Relaxed structures: MoPt3

In MoPt3, one Mo atom in 9 was replaced by Mn or Re. All runs used one cell of 36 atoms, in which the atoms and the lattice relaxed.

MoPt3 (P4/mmm), relaxed in r2SCAN:
{"group": "P4/mmm", "cell": {"a": 2.75, "c": 8.054}, "sites": [["Mo", "1a", 0, 0, 0], ["Pt", "1b", 0, 0, 0.5], ["Pt", "2h", 0.5, 0.5, 0.239]]}

MoPt3 (P4/mmm), relaxed in HSEsol:
{"group": "P4/mmm", "cell": {"a": 2.712, "c": 7.998}, "sites": [["Mo", "1a", 0, 0, 0], ["Pt", "1b", 0, 0, 0.5], ["Pt", "2h", 0.5, 0.5, 0.2392]]}

MoPt3 (P4/mmm), relaxed in HSE06:
{"group": "P4/mmm", "cell": {"a": 2.73, "c": 8.064}, "sites": [["Mo", "1a", 0, 0, 0], ["Pt", "1b", 0, 0, 0.5], ["Pt", "2h", 0.5, 0.5, 0.2386]]}

Mn substituting for Mo in MoPt3 (P4/mmm), 1 in 9, spin-polarized, relaxed in r2SCAN:
{"group": "P4/mmm", "cell": {"a": 8.252, "c": 8.042}, "sites": [["Mn", "1a", 0, 0, 0], ["Mo", "4j", 0.3333, 0.3333, 0], ["Mo", "4l", 0, 0.3436, 0], ["Pt", "1b", 0, 0, 0.5], ["Pt", "2h", 0.5, 0.5, 0.2403], ["Pt", "4k", 0.3329, 0.3329, 0.5], ["Pt", "4m", 0, 0.3335, 0.5], ["Pt", "8r", 0.1655, 0.1655, 0.2378], ["Pt", "8t", 0.1676, 0.5, 0.24]]}

Mn substituting for Mo in MoPt3 (P4/mmm), 1 in 9, spin-polarized, relaxed in PBEsol:
{"group": "P4/mmm", "cell": {"a": 8.213, "c": 7.957}, "sites": [["Mn", "1a", 0, 0, 0], ["Mo", "4j", 0.3334, 0.3334, 0], ["Mo", "4l", 0, 0.3393, 0], ["Pt", "1b", 0, 0, 0.5], ["Pt", "2h", 0.5, 0.5, 0.2416], ["Pt", "4k", 0.3323, 0.3323, 0.5], ["Pt", "4m", 0, "1/3", 0.5], ["Pt", "8r", 0.1653, 0.1653, 0.2376], ["Pt", "8t", 0.1672, 0.5, 0.2399]]}

Mn substituting for Mo in MoPt3 (P4/mmm), 1 in 9, spin-polarized, relaxed in HSEsol:
{"group": "P4/mmm", "cell": {"a": 8.148, "c": 7.986}, "sites": [["Mn", "1a", 0, 0, 0], ["Mo", "4j", 0.3333, 0.3333, 0], ["Mo", "4l", 0, 0.3449, 0], ["Pt", "1b", 0, 0, 0.5], ["Pt", "2h", 0.5, 0.5, 0.2402], ["Pt", "4k", 0.3332, 0.3332, 0.5], ["Pt", "4m", 0, 0.3338, 0.5], ["Pt", "8r", 0.1658, 0.1658, 0.2389], ["Pt", "8t", 0.1676, 0.5, 0.2402]]}

Mn substituting for Mo in MoPt3 (P4/mmm), 1 in 9, spin-polarized, relaxed in HSE06:
{"group": "P4/mmm", "cell": {"a": 8.204, "c": 8.051}, "sites": [["Mn", "1a", 0, 0, 0], ["Mo", "4j", 0.3332, 0.3332, 0], ["Mo", "4l", 0, 0.3456, 0], ["Pt", "1b", 0, 0, 0.5], ["Pt", "2h", 0.5, 0.5, 0.2394], ["Pt", "4k", 0.3333, 0.3333, 0.5], ["Pt", "4m", 0, 0.3339, 0.5], ["Pt", "8r", 0.1659, 0.1659, 0.2384], ["Pt", "8t", 0.1677, 0.5, 0.2395]]}

Re substituting for Mo in MoPt3 (P4/mmm), 1 in 9, relaxed in r2SCAN:
{"group": "P4/mmm", "cell": {"a": 8.247, "c": 8.046}, "sites": [["Mo", "4j", 0.3336, 0.3336, 0], ["Mo", "4l", 0, 0.3304, 0], ["Pt", "1b", 0, 0, 0.5], ["Pt", "2h", 0.5, 0.5, 0.2398], ["Pt", "4k", 0.3327, 0.3327, 0.5], ["Pt", "4m", 0, 0.3336, 0.5], ["Pt", "8r", 0.1666, 0.1666, 0.2392], ["Pt", "8t", 0.1665, 0.5, 0.2384], ["Re", "1a", 0, 0, 0]]}

Re substituting for Mo in MoPt3 (P4/mmm), 1 in 9, relaxed in PBEsol:
{"group": "P4/mmm", "cell": {"a": 8.214, "c": 7.973}, "sites": [["Mo", "4j", 0.3336, 0.3336, 0], ["Mo", "4l", 0, 0.3308, 0], ["Pt", "1b", 0, 0, 0.5], ["Pt", "2h", 0.5, 0.5, 0.2404], ["Pt", "4k", 0.3328, 0.3328, 0.5], ["Pt", "4m", 0, 0.3336, 0.5], ["Pt", "8r", 0.1666, 0.1666, 0.2398], ["Pt", "8t", 0.1665, 0.5, 0.2391], ["Re", "1a", 0, 0, 0]]}

Re substituting for Mo in MoPt3 (P4/mmm), 1 in 9, relaxed in HSEsol:
{"group": "P4/mmm", "cell": {"a": 8.132, "c": 7.995}, "sites": [["Mo", "4j", 0.3333, 0.3333, 0], ["Mo", "4l", 0, 0.3304, 0], ["Pt", "1b", 0, 0, 0.5], ["Pt", "2h", 0.5, 0.5, 0.2398], ["Pt", "4k", 0.3329, 0.3329, 0.5], ["Pt", "4m", 0, 0.3337, 0.5], ["Pt", "8r", 0.1666, 0.1666, 0.2397], ["Pt", "8t", 0.1665, 0.5, 0.2386], ["Re", "1a", 0, 0, 0]]}

Re substituting for Mo in MoPt3 (P4/mmm), 1 in 9, relaxed in HSE06:
{"group": "P4/mmm", "cell": {"a": 8.186, "c": 8.061}, "sites": [["Mo", "4j", "1/3", "1/3", 0], ["Mo", "4l", 0, 0.3302, 0], ["Pt", "1b", 0, 0, 0.5], ["Pt", "2h", 0.5, 0.5, 0.2392], ["Pt", "4k", 0.3328, 0.3328, 0.5], ["Pt", "4m", 0, 0.3337, 0.5], ["Pt", "8r", 0.1666, 0.1666, 0.2391], ["Pt", "8t", 0.1665, 0.5, 0.2379], ["Re", "1a", 0, 0, 0]]}
